Relaxed structures: ZrS2

A second layer was laid on a sheet of ZrS2, in different stackings. The atoms and the in-plane lattice relaxed, and the threefold axis kept the layers from sliding.

A sheet of ZrS2, two layers, parallel, S over S, relaxed in PBE+D3(BJ) (GPAW):
6
Lattice="1.8189 3.1504 0 -3.6378 0 0 0 0 22.4992" pbc="T T F"
S 0 2.1 6.655
Zr -1.819 1.05 8.116
S 0 0 9.572
S 0 0 12.927
Zr 0 2.1 14.383
S -1.819 1.05 15.844
